Crystal record: Mg2GeZnO4 (R3m)

This crystal was built from Mg2CdZnO4 (R3m; itself made from ZnO by substitution) by replacing Cd by Ge.

How was it computed?
The geometry is from PBE (our DFT code, 420 eV cutoff) under symmetry constraints. Single-point runs followed with the hybrid HSE03 (our DFT code). Values from the machine-learned potential SevenNet-l3i5 follow a separate relaxation.

Computing times, on virtual CPUs of a shared Intel Xeon (Granite Rapids) server
Method | k-points | One run
PBE (our DFT code) | 13×13×13 | 2 min on 2 CPUs
LAK (VASP) | 13×13×13 | not given
HSE03 (our DFT code) | 7×7×7 | 1.9 min on 4 CPUs
SevenNet-l3i5 | n/a | under 1 s on 1 CPU
One run is the wall time to compute the 8-atom cell from scratch, at fixed geometry with those k-points, plus any analysis of its bands, orbitals and charges, which differs between methods.

A machine-learned potential finds that this structure, once disturbed, distorts and gains at least 93 meV per atom. The HSE03 k-mesh misses a band edge, which was reached by a step of 0.11 eV along the PBE bands. In PBE, the valence edge lies off the points of symmetry and was only roughly located, which at times puts the hole mass 10% or more off.

What does the calculation predict?
Property | Method and value
Band gap (eV) | PBE gives 1.70, HSE03 gives 2.44
Formation energy (eV/atom) | PBE gives −1.774, SevenNet-l3i5 gives −1.799
Volume per atom (Å³) | PBE gives 10.72, SevenNet-l3i5 gives 10.62
Harmonic-mean electron mass (m_e) | PBE gives 0.285
Harmonic-mean hole mass (m_e) | PBE gives 2.42

In PBE the gap is indirect; the valence edge is mainly O p; the conduction edge is mainly Ge p and O s.

What is known of its stability?
At 0 K, SevenNet-l3i5 finds it unstable, with imaginary vibration at the zone centre (down to 98i cm⁻¹).

Where are the atoms?
The crystal is trigonal, R3m (No. 160, hexagonal axes), with a = 3.092 Å, c = 31.073 Å. Its sites are O 3a (0, 0, 0.6214), 3a (0, 0, 0.8774), 3a (0, 0, 0.1341), 3a (0, 0, 0.3675); Mg 3a (0, 0, 0.2497), 3a (0, 0, 0.5046); Zn 3a (0, 0, 0.9950); Ge 3a (0, 0, 0.7502).